Relaxed structures from a DFT study of C on N's site in Si3N4 (P31c)

They can include metastable forms and reference structures, such as a clean host or a free molecule. Learned potentials proposed many of the starting structures, and made any amorphous part.

A periodic cell (CN95Si72, charge -1), relaxed in r2SCAN:
168
Lattice="0 13.4278 0 11.6288 6.7139 0 -3.8763 6.7139 -11.2395" pbc="T T T"
N -2.656 8.884 -11.029
N 1.237 11.309 -11.025
N -2.454 13.419 -11.025
N 5.265 13.402 -11.029
N 1.218 15.56 -11.025
N -2.608 18.002 -11.028
N 5.125 18.043 -11.031
N 1.434 20.112 -11.031
N 5.071 22.274 -11.031
N 2.715 9.334 -9.709
N -1.682 11.13 -9.712
N 2.833 13.122 -9.712
N -1.15 16.035 -9.712
N 6.601 16.119 -9.699
N 2.189 17.827 -9.709
N -0.97 19.796 -9.699
N 6.726 19.84 -9.709
N 6 24.515 -9.7
Si 1.31 12.302 -9.6
Si 6.121 12.842 -9.592
Si -1.631 12.859 -9.6
N 0 13.429 -9.596
C 7.753 13.429 -9.583
Si 0.322 15.127 -9.6
Si 8.06 15.136 -9.592
Si -2.551 19.024 -9.592
Si 5.193 19.023 -9.601
Si 2.248 19.563 -9.601
N 3.876 20.143 -9.597
Si 4.188 21.843 -9.601
N 0 8.958 -8.74
N 3.873 15.665 -8.74
N 7.757 22.379 -8.74
Si -0.216 7.263 -8.437
Si 1.571 9.604 -8.431
Si -1.35 10.003 -8.429
Si 3.643 13.974 -8.429
Si -2.292 16.312 -8.429
Si 5.449 16.325 -8.437
Si 2.527 16.702 -8.431
Si 7.531 20.695 -8.431
Si 6.397 23.414 -8.437
N -2.633 8.883 -8.196
N 1.21 11.292 -8.211
N 5.255 13.422 -8.196
N -2.455 13.451 -8.211
N 1.246 15.544 -8.211
N -2.62 17.984 -8.196
N 5.072 18.012 -8.215
N 1.434 20.173 -8.215
N 5.124 22.244 -8.215
N -1.03 7.026 -6.905
N 2.191 9.032 -6.897
N -1.151 10.822 -6.893
N 6.598 10.809 -6.905
N 2.834 13.736 -6.893
N -1.682 15.73 -6.893
N 6.061 15.739 -6.904
N 2.713 17.525 -6.898
N 6.726 20.445 -6.898
Si 2.249 7.298 -6.789
Si 0.32 11.732 -6.784
Si 8.079 11.732 -6.808
N 0 13.429 -6.786
Si -1.63 14.001 -6.784
Si 6.12 13.996 -6.808
Si 1.31 14.555 -6.784
Si 9.06 14.56 -6.808
Si 4.186 18.442 -6.789
N 3.877 20.143 -6.781
Si 5.195 21.261 -6.789
N 7.753 13.429 -6.738
N 3.879 11.194 -5.932
N -0.004 17.906 -5.932
N 7.754 17.902 -5.932
Si -0.227 6.168 -5.628
Si 2.53 10.158 -5.621
Si 5.454 10.543 -5.628
Si 3.655 12.884 -5.621
Si -1.355 16.867 -5.621
Si 6.402 16.863 -5.628
Si 1.568 17.256 -5.621
Si 9.329 17.251 -5.621
Si 7.532 19.587 -5.621
N 1.42 6.694 -5.408
N 5.086 8.853 -5.407
N 1.253 11.316 -5.4
N 8.995 11.311 -5.404
N 5.297 13.412 -5.404
N 1.203 15.57 -5.4
N 8.966 15.564 -5.404
N 5.123 18.026 -5.407
N 9.174 20.115 -5.4
N -1.158 2.621 -4.085
N -1.031 6.411 -4.092
N 2.716 9.335 -4.09
N 6.066 11.117 -4.092
N 2.848 13.122 -4.085
N 6.594 16.046 -4.092
N 2.188 17.828 -4.09
N 9.94 17.83 -4.085
N 6.726 19.838 -4.09
Si 2.244 6.135 -3.984
N 3.876 6.715 -3.977
Si 4.19 8.418 -3.984
Si 1.316 12.307 -3.972
Si 9.066 12.304 -3.983
Si 6.121 12.855 -3.983
N 0 13.429 -3.986
N 7.753 13.429 -3.966
Si 0.314 15.129 -3.972
Si 8.071 15.129 -3.983
Si 5.195 19.02 -3.984
Si 10 19.565 -3.972
N 0 8.955 -3.123
N 7.755 8.953 -3.123
N 3.876 15.666 -3.123
Si -0.223 7.267 -2.816
Si 7.534 7.265 -2.81
Si 1.572 9.608 -2.81
Si 9.33 9.6 -2.804
Si 6.404 9.989 -2.816
Si 3.648 13.978 -2.804
Si 5.448 16.317 -2.816
Si 2.524 16.701 -2.81
Si 10.28 16.709 -2.804
N 1.421 6.735 -2.599
N 5.121 8.832 -2.599
N 1.204 11.291 -2.59
N 8.963 11.29 -2.596
N 5.295 13.451 -2.597
N 1.25 15.54 -2.591
N 9.001 15.547 -2.597
N 5.088 18.007 -2.599
N 9.176 20.17 -2.591
N 2.717 4.11 -1.289
N 6.713 7.014 -1.288
N 2.2 9.022 -1.288
N 9.941 9.031 -1.269
N 6.601 10.806 -1.283
N 2.85 13.733 -1.269
N 10.6 13.743 -1.283
N 6.057 15.738 -1.283
N 10.467 17.524 -1.269
Si 4.192 5.015 -1.175
N 3.877 6.715 -1.169
Si 2.246 7.293 -1.175
Si 5.192 7.838 -1.175
Si 8.07 11.731 -1.175
N 0 13.429 -1.206
N 7.753 13.429 -1.172
Si 6.124 14.004 -1.175
Si 9.065 14.553 -1.175
Si 9.998 7.289 -1.149
Si 0.319 11.73 -1.148
Si 1.312 14.554 -1.148
N 0.004 4.497 -0.329
N 3.891 11.179 -0.329
N 7.734 17.898 -0.329
Si 1.574 3.84 -0.006
Si 7.518 6.159 -0.006
Si 2.538 10.147 -0.006
Si 10.286 10.171 0
Si 5.458 10.534 -0.005
Si 3.664 12.865 0
Si 11.407 12.889 -0.005
Si 6.393 16.864 -0.005
Si 9.308 17.252 0

A periodic cell (CN95Si72, charge +1), relaxed in r2SCAN:
168
Lattice="0 13.4278 0 11.6288 6.7139 0 -3.8763 6.7139 -11.2395" pbc="T T T"
Si -2.302 10.541 -11.229
Si 3.65 12.879 -11.229
Si -1.351 16.864 -11.229
N -2.676 8.846 -10.976
N 1.236 11.305 -11.02
N -2.458 13.418 -11.02
N 5.304 13.402 -10.976
N 1.219 15.561 -11.02
N -2.631 18.035 -10.976
N 5.117 18.042 -11.042
N 1.436 20.116 -11.042
N 5.073 22.267 -11.042
N 2.723 9.339 -9.708
N -1.669 11.139 -9.716
N 2.815 13.128 -9.716
N -1.149 16.016 -9.716
N 6.574 16.096 -9.706
N 2.178 17.831 -9.709
N -0.977 19.827 -9.707
N 6.725 19.827 -9.709
N 6.03 24.501 -9.707
Si 1.299 12.296 -9.598
Si -1.631 12.867 -9.598
N -0.001 13.428 -9.586
Si 0.329 15.12 -9.598
Si 5.189 19.024 -9.61
Si 2.25 19.563 -9.611
N 3.875 20.142 -9.617
Si 4.186 21.839 -9.61
Si 6.043 12.793 -9.523
Si 8.056 15.225 -9.523
Si -2.473 18.979 -9.522
C 7.751 13.428 -9.007
N 0.02 8.971 -8.745
N 3.848 15.675 -8.745
N 7.758 22.352 -8.745
Si -0.182 7.283 -8.449
Si 1.594 9.614 -8.422
Si -1.297 10.047 -8.431
Si 3.575 13.996 -8.431
Si -2.281 16.241 -8.431
Si 5.411 16.343 -8.449
Si 2.505 16.716 -8.422
Si 7.527 20.668 -8.423
Si 6.397 23.371 -8.449
N -2.605 8.955 -8.188
N 1.21 11.297 -8.2
N -2.452 13.445 -8.2
N 5.174 13.409 -8.189
N 1.239 15.542 -8.2
N -2.572 17.919 -8.188
N 5.062 18.02 -8.218
N 1.445 20.175 -8.219
N 5.12 22.23 -8.219
N 7.751 13.428 -7.333
N -1.02 7.029 -6.923
N 2.195 9.036 -6.887
N -1.139 10.829 -6.881
N 6.595 10.796 -6.923
Si 8.089 11.643 -6.855
N 2.818 13.742 -6.881
Si 6.037 14.028 -6.855
Si 9.129 14.612 -6.855
N -1.683 15.712 -6.881
N 6.05 15.745 -6.923
N 2.704 17.526 -6.887
N 6.726 20.436 -6.887
Si 2.253 7.302 -6.786
Si 0.334 11.737 -6.764
N -0.001 13.428 -6.757
Si -1.632 13.984 -6.764
Si 1.296 14.563 -6.764
Si 4.177 18.443 -6.786
N 3.875 20.142 -6.784
Si 5.196 21.253 -6.786
N 3.884 11.191 -5.939
N -0.006 17.911 -5.939
N 7.748 17.896 -5.939
Si -0.216 6.171 -5.63
Si 2.533 10.157 -5.607
Si 5.45 10.528 -5.63
Si 3.651 12.874 -5.631
Si -1.348 16.867 -5.631
Si 6.391 16.87 -5.629
Si 1.564 17.258 -5.607
Si 9.322 17.256 -5.631
Si 7.528 19.582 -5.607
N 1.424 6.696 -5.406
N 5.085 8.846 -5.405
N 1.26 11.322 -5.38
N 8.994 11.347 -5.439
N 5.328 13.393 -5.439
N 8.932 15.544 -5.439
N 1.192 15.573 -5.38
N 5.117 18.028 -5.405
N 9.173 20.102 -5.38
N -1.168 2.634 -4.086
N -1.027 6.413 -4.101
N 2.721 9.342 -4.074
N 6.065 11.11 -4.101
N 2.864 13.121 -4.086
N 7.751 13.428 -4.115
N 6.587 16.047 -4.1
N 2.176 17.828 -4.074
N 9.93 17.814 -4.086
N 6.729 19.827 -4.074
Si 2.244 6.136 -3.976
N 3.875 6.714 -3.976
Si 4.19 8.415 -3.976
Si 1.326 12.313 -3.953
Si 9.074 12.311 -3.999
Si 6.123 12.841 -3.999
Si 0.301 15.135 -3.953
Si 8.058 15.132 -3.999
Si 5.191 19.019 -3.976
Si 9.998 19.55 -3.953
N -0.001 13.428 -3.924
N 7.751 8.946 -3.123
N 0.005 8.955 -3.123
N 3.87 15.67 -3.123
Si -0.216 7.265 -2.817
Si 7.539 7.258 -2.798
Si 1.573 9.615 -2.798
Si 9.317 9.602 -2.809
Si 6.398 9.982 -2.817
Si 3.655 13.985 -2.809
Si 5.444 16.323 -2.817
Si 2.514 16.697 -2.798
Si 10.282 16.697 -2.809
N 1.425 6.74 -2.592
N 5.123 8.823 -2.591
N 1.209 11.306 -2.561
N 8.947 11.295 -2.618
N 5.306 13.459 -2.618
N 1.232 15.537 -2.561
N 9.001 15.53 -2.618
N 5.078 18.007 -2.591
N 9.185 20.155 -2.562
N 2.713 4.089 -1.27
N 6.73 7.02 -1.27
N 2.182 9.033 -1.269
N 9.932 9.029 -1.27
N 6.589 10.807 -1.288
N 2.852 13.739 -1.27
N 10.602 13.732 -1.288
N 6.063 15.745 -1.287
N 10.47 17.516 -1.27
Si 4.184 5.011 -1.165
N 3.875 6.714 -1.162
Si 2.245 7.298 -1.165
Si 5.196 7.833 -1.165
Si 8.058 11.728 -1.188
N 7.752 13.428 -1.216
Si 6.126 14.012 -1.188
Si 9.07 14.543 -1.188
Si 9.992 7.297 -1.126
Si 0.312 11.72 -1.126
Si 1.322 14.554 -1.126
N -0.001 13.428 -1.007
N 0.007 4.481 -0.315
N 3.876 11.18 -0.316
N 7.743 17.908 -0.316
Si 10.275 10.176 -0.012
Si 5.452 10.533 -0.004
Si 3.673 12.869 -0.013
Si 11.409 12.883 -0.004
Si 6.395 16.867 -0.004
Si 9.306 17.239 -0.013

A periodic cell (CN95Si72, atomic moments summing to 0.6 μB), relaxed in r2SCAN:
168
Lattice="0 13.4278 0 11.6288 6.7139 0 -3.8763 6.7139 -11.2395" pbc="T T T"
N -2.655 8.885 -11.022
N 1.238 11.312 -11.024
N -2.453 13.416 -11.024
N 5.263 13.403 -11.022
N 1.215 15.561 -11.024
N -2.608 18.001 -11.021
N 5.12 18.046 -11.034
N 1.438 20.115 -11.035
N 5.07 22.269 -11.034
N 2.716 9.336 -9.709
N -1.681 11.128 -9.712
N 2.833 13.124 -9.712
N -1.152 16.036 -9.711
N 6.596 16.119 -9.706
N 2.186 17.828 -9.709
N -0.968 19.8 -9.706
N 6.726 19.838 -9.709
N 6.002 24.511 -9.706
Si 1.309 12.303 -9.599
Si 6.059 12.815 -9.589
Si -1.63 12.859 -9.599
N 0 13.429 -9.592
C 7.752 13.429 -9.581
Si 0.321 15.126 -9.599
Si 8.067 15.203 -9.589
Si -2.497 18.984 -9.589
Si 5.192 19.025 -9.602
Si 2.25 19.563 -9.602
N 3.876 20.143 -9.601
Si 4.187 21.842 -9.602
N 0.004 8.955 -8.745
N 3.872 15.67 -8.745
N 7.752 22.377 -8.745
Si -0.205 7.264 -8.437
Si 1.575 9.607 -8.429
Si -1.335 10.008 -8.429
Si 3.63 13.985 -8.429
Si -2.296 16.296 -8.429
Si 5.442 16.335 -8.437
Si 2.523 16.705 -8.429
Si 7.53 20.691 -8.429
Si 6.392 23.404 -8.437
N -2.625 8.879 -8.199
N 1.208 11.294 -8.21
N 5.253 13.432 -8.2
N -2.453 13.452 -8.211
N 1.246 15.543 -8.21
N -2.628 17.978 -8.199
N 5.07 18.016 -8.214
N 1.437 20.174 -8.214
N 5.122 22.241 -8.214
N -1.027 7.025 -6.909
N 2.19 9.034 -6.895
N -1.151 10.82 -6.892
N 6.595 10.807 -6.909
N 7.752 13.429 -6.855
N 2.836 13.738 -6.892
N -1.685 15.731 -6.892
N 6.06 15.743 -6.909
N 2.712 17.524 -6.896
N 6.727 20.445 -6.896
Si 2.25 7.3 -6.787
Si 0.32 11.731 -6.781
Si 8.074 11.717 -6.808
N 0 13.429 -6.775
Si -1.631 14.001 -6.781
Si 6.108 14.007 -6.808
Si 1.31 14.556 -6.781
Si 9.075 14.565 -6.808
Si 4.183 18.444 -6.787
N 3.876 20.143 -6.779
Si 5.195 21.259 -6.787
N 3.879 11.193 -5.935
N -0.003 17.907 -5.935
N 7.753 17.902 -5.935
Si -0.223 6.168 -5.628
Si 2.527 10.161 -5.619
Si 5.451 10.539 -5.627
Si 3.654 12.881 -5.623
Si -1.352 16.869 -5.623
Si 6.4 16.867 -5.627
Si 1.567 17.253 -5.619
Si 9.326 17.253 -5.623
Si 7.534 19.589 -5.619
N 1.422 6.694 -5.406
N 5.084 8.852 -5.406
N 1.248 11.319 -5.395
N 8.996 11.318 -5.41
N 5.302 13.408 -5.411
N 1.203 15.566 -5.395
N 8.959 15.562 -5.41
N 5.122 18.029 -5.406
N 9.177 20.117 -5.396
N -1.16 2.624 -4.085
N -1.028 6.414 -4.094
N 2.718 9.339 -4.089
N 6.067 11.114 -4.094
N 2.851 13.123 -4.085
N 6.59 16.047 -4.094
N 2.184 17.829 -4.089
N 9.938 17.827 -4.085
N 6.727 19.835 -4.089
Si 2.245 6.136 -3.981
N 3.876 6.716 -3.977
Si 4.189 8.418 -3.981
Si 1.32 12.308 -3.969
Si 9.071 12.307 -3.988
Si 6.121 12.849 -3.988
N 7.752 13.429 -4.003
Si 0.311 15.133 -3.969
Si 8.065 15.132 -3.988
Si 5.194 19.021 -3.981
Si 9.997 19.561 -3.969
N 0 13.429 -3.946
N 0.002 8.956 -3.123
N 7.753 8.951 -3.122
N 3.873 15.668 -3.123
Si -0.221 7.267 -2.815
Si 7.532 7.263 -2.811
Si 1.574 9.608 -2.811
Si 9.324 9.606 -2.809
Si 6.402 9.988 -2.815
Si 3.655 13.981 -2.81
Si 5.447 16.32 -2.815
Si 2.522 16.704 -2.811
Si 10.278 16.702 -2.809
N 1.421 6.736 -2.597
N 5.121 8.832 -2.597
N 1.203 11.296 -2.583
N 8.961 11.296 -2.601
N 5.3 13.451 -2.602
N 1.246 15.538 -2.583
N 8.996 15.542 -2.601
N 5.087 18.008 -2.596
N 9.18 20.168 -2.583
N 2.718 4.108 -1.288
N 6.714 7.017 -1.288
N 2.197 9.022 -1.288
N 9.939 9.034 -1.272
N 6.598 10.807 -1.283
N 2.852 13.734 -1.273
N 10.601 13.741 -1.283
N 6.058 15.741 -1.283
N 10.466 17.522 -1.273
Si 4.192 5.017 -1.174
N 3.876 6.716 -1.167
Si 2.246 7.292 -1.175
Si 5.19 7.839 -1.174
Si 8.065 11.732 -1.179
N 7.752 13.43 -1.188
Si 6.126 14.008 -1.179
Si 9.067 14.549 -1.179
Si 9.987 7.298 -1.144
Si 0.316 11.716 -1.144
N 0 13.43 -1.091
Si 1.325 14.56 -1.144
N 0.003 4.494 -0.33
N 3.888 11.181 -0.33
N 7.737 17.9 -0.33
Si 1.578 3.851 -0.009
Si 7.506 6.158 -0.009
Si 2.544 10.138 -0.009
Si 10.277 10.181 -0.009
Si 5.457 10.534 -0.004
Si 3.676 12.867 -0.009
Si 11.408 12.89 -0.004
Si 6.392 16.865 -0.004
Si 9.304 17.241 -0.009

A periodic cell (CN47Si36, charge +1), relaxed in HSE06:
84
Lattice="3.8763 -6.7139 5.6197 -7.7525 0 5.6197 -3.8763 -6.7139 -5.6197" pbc="T T T"
C -3.871 -6.711 -3.378
N -2.568 -8.935 -2.575
N -6.451 -6.728 -2.576
N -2.595 -4.468 -2.574
N -3.872 -6.711 -1.731
N -1.678 -11.14 -1.255
N -5.028 -9.347 -1.309
N -8.804 -6.396 -1.256
N -1.01 -6.394 -1.309
N -5.577 -4.393 -1.31
N -1.132 -2.596 -1.255
Si -3.539 -8.491 -1.247
Si -5.58 -6.11 -1.247
Si -2.496 -5.532 -1.247
Si -1.343 -9.961 -0.027
Si -6.167 -9.612 -0.009
Si -7.952 -7.276 -0.027
Si -0.212 -7.25 -0.008
Si -5.236 -3.272 -0.01
Si -2.321 -2.895 -0.028
N -2.63 -8.773 0.168
N -6.28 -6.756 0.169
N -2.707 -4.604 0.169
N -1.182 -10.742 1.526
N -5.567 -9.027 1.525
N -8.706 -7.024 1.527
N -1.017 -7.02 1.525
N -3.872 -6.711 1.508
N -5.03 -4.084 1.523
N -1.726 -2.367 1.527
Si -2.551 -7.823 1.618
Si -5.495 -7.297 1.619
Si -3.568 -5.012 1.618
Si 0.299 -11.62 1.718
Si -10.208 -7.866 1.716
Si -1.703 -0.646 1.717
N -3.899 -11.179 2.495
N -7.727 -4.451 2.495
N 0.014 -4.5 2.494
Si -4.177 -12.855 2.81
Si -2.34 -10.506 2.787
Si -5.242 -10.143 2.818
Si -0.214 -6.181 2.818
Si -7.924 -6.137 2.788
Si 1.604 -3.902 2.81
Si -6.157 -3.807 2.817
Si -1.35 -3.489 2.788
Si -9.04 -3.373 2.809
N -6.505 -11.323 3.05
N -2.704 -8.828 3.006
N -6.288 -6.663 3.007
N 1.44 -6.685 3.05
N -2.623 -4.642 3.007
N -6.549 -2.124 3.051
N -5.046 -9.328 4.347
N -1.018 -6.419 4.346
N -5.551 -4.384 4.346
N -3.872 -6.711 4.442
Si -6.445 -12.286 4.503
Si -3.574 -8.411 4.451
Si 2.243 -6.152 4.504
Si -5.492 -6.116 4.452
Si -2.547 -5.604 4.451
Si -7.413 -1.693 4.504
N -0.011 -8.955 5.296
N -7.745 -8.933 5.295
N -3.858 -2.245 5.295
Si -6.179 -9.582 5.634
Si -0.231 -7.273 5.633
Si -5.205 -3.275 5.633
N -2.638 -8.833 5.833
N -6.326 -6.718 5.833
N -2.652 -4.582 5.834
N -6.567 -11.272 5.882
N 1.426 -6.765 5.883
N -6.475 -2.096 5.882
N -5.54 -8.992 7.146
N -1.059 -7.016 7.146
N -5.014 -4.123 7.145
Si -2.574 -7.846 7.265
Si -5.503 -7.266 7.265
N -3.871 -6.711 7.298
Si -3.538 -5.02 7.266
N -3.872 -6.71 10.237

A periodic cell (CN47Si36, net moment 1 μB), relaxed in HSE06:
84
Lattice="3.8763 -6.7139 5.6197 -7.7525 0 5.6197 -3.8763 -6.7139 -5.6197" pbc="T T T"
C -3.875 -6.714 -3.96
N -2.628 -8.884 -2.581
N -6.377 -6.709 -2.582
N -2.619 -4.55 -2.581
N -1.68 -11.123 -1.266
N -5.025 -9.341 -1.29
N -3.875 -6.714 -1.258
N -8.79 -6.411 -1.266
N -1.025 -6.397 -1.29
N -5.574 -4.404 -1.29
N -1.154 -2.61 -1.265
Si -3.553 -8.423 -1.194
Si -5.516 -6.138 -1.194
Si -2.556 -5.581 -1.194
Si -1.347 -9.965 -0.011
Si -6.165 -9.607 -0.006
Si -7.954 -7.279 -0.011
Si -0.224 -7.252 -0.006
Si -5.235 -3.285 -0.006
Si -2.324 -2.9 -0.011
N -2.628 -8.807 0.201
N -6.311 -6.748 0.2
N -2.685 -4.588 0.201
N -1.161 -10.738 1.535
N -5.562 -9.031 1.529
N -8.716 -7.053 1.535
N -1.025 -7.018 1.53
N -5.037 -4.095 1.53
N -1.747 -2.352 1.535
Si -2.557 -7.832 1.633
Si -5.501 -7.296 1.633
N -3.875 -6.714 1.621
Si -3.565 -5.015 1.633
Si 0.316 -11.644 1.651
Si -10.239 -7.879 1.651
Si -1.701 -0.62 1.65
N -3.882 -11.188 2.502
N -7.746 -4.471 2.502
N 0.003 -4.483 2.502
Si -4.127 -12.872 2.812
Si -2.314 -10.524 2.804
Si -5.225 -10.149 2.814
Si -7.955 -6.161 2.804
Si -0.226 -6.166 2.814
Si 1.584 -3.854 2.813
Si -6.174 -3.828 2.814
Si -1.356 -3.458 2.804
Si -9.082 -3.417 2.813
N -6.495 -11.322 3.034
N -2.683 -8.841 3.021
N -6.313 -6.683 3.021
N 1.425 -6.679 3.034
N -2.629 -4.619 3.021
N -6.555 -2.142 3.034
N -5.037 -9.318 4.338
N -1.039 -6.418 4.338
N -5.549 -4.406 4.338
Si -6.433 -12.294 4.477
Si -3.563 -8.412 4.45
N -3.875 -6.714 4.464
Si -5.501 -6.136 4.45
Si 2.236 -6.14 4.477
Si -2.561 -5.595 4.451
Si -7.428 -1.71 4.477
N -0.017 -8.961 5.295
N -7.749 -8.932 5.295
N -3.858 -2.25 5.295
Si -6.177 -9.573 5.617
Si -0.248 -7.279 5.616
Si -5.199 -3.291 5.617
N -6.537 -11.253 5.835
N -2.633 -8.831 5.836
N 1.387 -6.751 5.835
N -6.329 -6.731 5.836
N -2.662 -4.58 5.837
N -6.474 -2.14 5.835
N -5.555 -9.009 7.151
N -1.047 -7.023 7.151
N -5.022 -4.111 7.151
Si -2.569 -7.846 7.268
Si -5.507 -7.279 7.268
N -3.875 -6.714 7.29
Si -3.548 -5.018 7.268
N -3.875 -6.714 10.159

A periodic cell (CN47Si36, charge -1), relaxed in HSE06:
84
Lattice="3.8763 -6.7139 5.6197 -7.7525 0 5.6197 -3.8763 -6.7139 -5.6197" pbc="T T T"
C -3.876 -6.715 -3.962
N -2.618 -8.882 -2.58
N -6.381 -6.72 -2.58
N -2.627 -4.542 -2.581
N -1.674 -11.127 -1.264
N -5.02 -9.337 -1.287
N -8.796 -6.413 -1.263
N -1.032 -6.395 -1.287
N -5.572 -4.412 -1.287
N -1.152 -2.603 -1.263
Si -3.545 -8.41 -1.195
Si -5.508 -6.153 -1.195
Si -2.572 -5.581 -1.195
N -3.875 -6.714 -1.125
Si -1.341 -9.974 -0.003
Si -6.163 -9.602 -0.009
Si -7.964 -7.278 -0.003
Si -0.23 -7.252 -0.009
Si -5.231 -3.289 -0.009
Si -2.318 -2.891 -0.003
N -2.625 -8.817 0.205
N -6.32 -6.745 0.206
N -2.679 -4.581 0.206
N -1.149 -10.739 1.538
N -5.558 -9.028 1.529
N -8.723 -7.064 1.54
N -1.03 -7.015 1.529
N -5.037 -4.1 1.529
N -1.753 -2.341 1.539
Si 0.309 -11.717 1.648
Si -10.3 -7.836 1.649
Si -2.56 -7.838 1.635
Si -5.505 -7.291 1.635
Si -3.559 -5.015 1.635
Si -1.634 -0.589 1.649
N -3.875 -6.715 1.661
N -3.879 -11.192 2.504
N -7.751 -4.471 2.504
N 0.005 -4.479 2.504
Si -4.12 -12.881 2.82
Si -2.303 -10.537 2.8
Si -5.221 -10.152 2.812
Si -7.972 -6.164 2.8
Si -0.224 -6.162 2.811
Si -6.178 -3.828 2.811
Si 1.588 -3.844 2.82
Si -9.092 -3.419 2.821
Si -1.35 -3.442 2.8
N -6.494 -11.317 3.028
N -2.68 -8.851 3.024
N -6.323 -6.68 3.023
N 1.422 -6.682 3.029
N -2.622 -4.612 3.023
N -6.552 -2.144 3.029
N -5.04 -9.314 4.334
N -1.041 -6.424 4.334
N -5.543 -4.405 4.334
Si -3.562 -8.413 4.449
Si -5.503 -6.135 4.449
Si -2.559 -5.595 4.449
Si -6.446 -12.297 4.476
N -3.875 -6.714 4.463
Si 2.246 -6.15 4.476
Si -7.424 -1.695 4.476
N -0.017 -8.962 5.293
N -7.75 -8.931 5.293
N -3.857 -2.25 5.293
Si -6.18 -9.579 5.618
Si -0.24 -7.279 5.618
Si -5.202 -3.285 5.619
N -6.538 -11.249 5.833
N -2.632 -8.837 5.834
N 1.384 -6.753 5.833
N -6.335 -6.729 5.833
N -2.656 -4.577 5.834
N -6.47 -2.14 5.832
N -5.552 -9.011 7.15
N -1.048 -7.02 7.15
N -5.024 -4.113 7.151
Si -2.57 -7.846 7.263
Si -5.508 -7.28 7.262
N -3.876 -6.714 7.251
Si -3.547 -5.018 7.263
N -3.875 -6.714 10.031

A periodic cell (CN47Si36, charge +1), relaxed in DD-RSH-CAM:
84
Lattice="3.8763 -6.7139 5.6197 -7.7525 0 5.6197 -3.8763 -6.7139 -5.6197" pbc="T T T"
C -3.871 -6.711 -3.383
N -2.577 -8.941 -2.581
N -6.451 -6.718 -2.582
N -2.586 -4.474 -2.58
N -3.872 -6.711 -1.734
N -1.677 -11.138 -1.252
N -5.03 -9.348 -1.306
Si -3.541 -8.493 -1.252
N -8.804 -6.398 -1.253
N -1.008 -6.396 -1.306
Si -5.582 -6.108 -1.251
Si -2.493 -5.533 -1.251
N -5.577 -4.39 -1.307
N -1.134 -2.596 -1.252
Si -1.341 -9.96 -0.022
Si -6.169 -9.612 -0.005
Si -7.952 -7.277 -0.022
Si -0.211 -7.252 -0.004
Si -5.235 -3.271 -0.006
Si -2.322 -2.894 -0.023
N -2.625 -8.768 0.161
N -6.278 -6.764 0.161
N -2.714 -4.602 0.161
N -1.185 -10.74 1.531
N -5.566 -9.028 1.527
N -8.703 -7.023 1.532
N -1.017 -7.019 1.528
N -3.872 -6.711 1.506
N -5.032 -4.085 1.525
N -1.727 -2.371 1.532
Si -2.551 -7.822 1.613
Si -5.494 -7.298 1.614
Si -3.569 -5.012 1.614
Si 0.301 -11.611 1.717
Si -10.201 -7.871 1.715
Si -1.712 -0.649 1.716
N -3.9 -11.178 2.508
N -7.726 -4.451 2.508
N 0.013 -4.501 2.507
Si -4.178 -12.852 2.814
Si -2.344 -10.506 2.791
Si -5.241 -10.143 2.822
Si -0.214 -6.18 2.822
Si -7.922 -6.135 2.792
Si 1.601 -3.904 2.814
Si -6.158 -3.808 2.821
Si -1.349 -3.492 2.792
Si -9.037 -3.374 2.814
N -6.499 -11.329 3.043
N -2.713 -8.829 2.999
N -6.285 -6.655 3
N 1.442 -6.676 3.043
N -2.618 -4.649 2.999
N -6.558 -2.126 3.044
N -5.048 -9.327 4.35
N -1.017 -6.422 4.349
N -5.549 -4.382 4.349
Si -3.576 -8.41 4.447
N -3.872 -6.711 4.437
Si -5.491 -6.116 4.448
Si -2.547 -5.606 4.447
Si -6.444 -12.287 4.5
Si 2.244 -6.151 4.501
Si -7.415 -1.693 4.5
N -0.011 -8.955 5.309
N -7.745 -8.933 5.308
N -3.857 -2.245 5.309
Si -6.18 -9.58 5.638
Si -0.232 -7.276 5.637
Si -5.202 -3.275 5.637
N -2.633 -8.825 5.826
N -6.323 -6.727 5.826
N -2.661 -4.581 5.827
N -6.575 -11.268 5.874
N 1.426 -6.774 5.875
N -6.468 -2.091 5.875
N -5.538 -8.994 7.15
N -5.016 -4.124 7.149
N -1.058 -7.014 7.15
Si -2.573 -7.844 7.262
Si -5.501 -7.267 7.262
N -3.871 -6.711 7.292
Si -3.54 -5.021 7.263
N -3.872 -6.71 10.23
